Relaxed structures: NdPt5

In NdPt5, one Nd atom in 6 was replaced by Y or La. All runs used one cell of 36 atoms, in which the atoms and the lattice relaxed.

NdPt5 (P6/mmm), spin-polarized, relaxed in PBEsol:
{"group": "P6/mmm", "cell": {"a": 5.34, "c": 4.372}, "sites": [["Nd", "1a", 0, 0, 0], ["Pt", "2c", "1/3", "2/3", 0], ["Pt", "3g", 0, 0.5, 0.5]]}

NdPt5 (P6/mmm), spin-polarized, relaxed in r2SCAN:
{"group": "P6/mmm", "cell": {"a": 5.394, "c": 4.394}, "sites": [["Nd", "1a", 0, 0, 0], ["Pt", "2c", "1/3", "2/3", 0], ["Pt", "3g", 0, 0.5, 0.5]]}

Y substituting for Nd in NdPt5 (P6/mmm), 1 in 6, spin-polarized, relaxed in PBEsol:
{"group": "P6/mmm", "cell": {"a": 9.237, "c": 8.752}, "sites": [["Nd", "1b", 0, 0, 0.5], ["Nd", "2c", "1/3", "2/3", 0], ["Nd", "2d", "1/3", "2/3", 0.5], ["Pt", "6i", 0, 0.5, 0.2481], ["Pt", "6j", 0, 0.33, 0], ["Pt", "6k", 0, 0.3348, 0.5], ["Pt", "12o", 0.1662, 0.3324, 0.2509], ["Y", "1a", 0, 0, 0]]}

Y substituting for Nd in NdPt5 (P6/mmm), 1 in 6, spin-polarized, relaxed in r2SCAN:
{"group": "P6/mmm", "cell": {"a": 9.321, "c": 8.797}, "sites": [["Nd", "1b", 0, 0, 0.5], ["Nd", "2c", "1/3", "2/3", 0], ["Nd", "2d", "1/3", "2/3", 0.5], ["Pt", "6i", 0, 0.5, 0.2473], ["Pt", "6j", 0, 0.3282, 0], ["Pt", "6k", 0, 0.3354, 0.5], ["Pt", "12o", 0.166, 0.332, 0.2512], ["Y", "1a", 0, 0, 0]]}
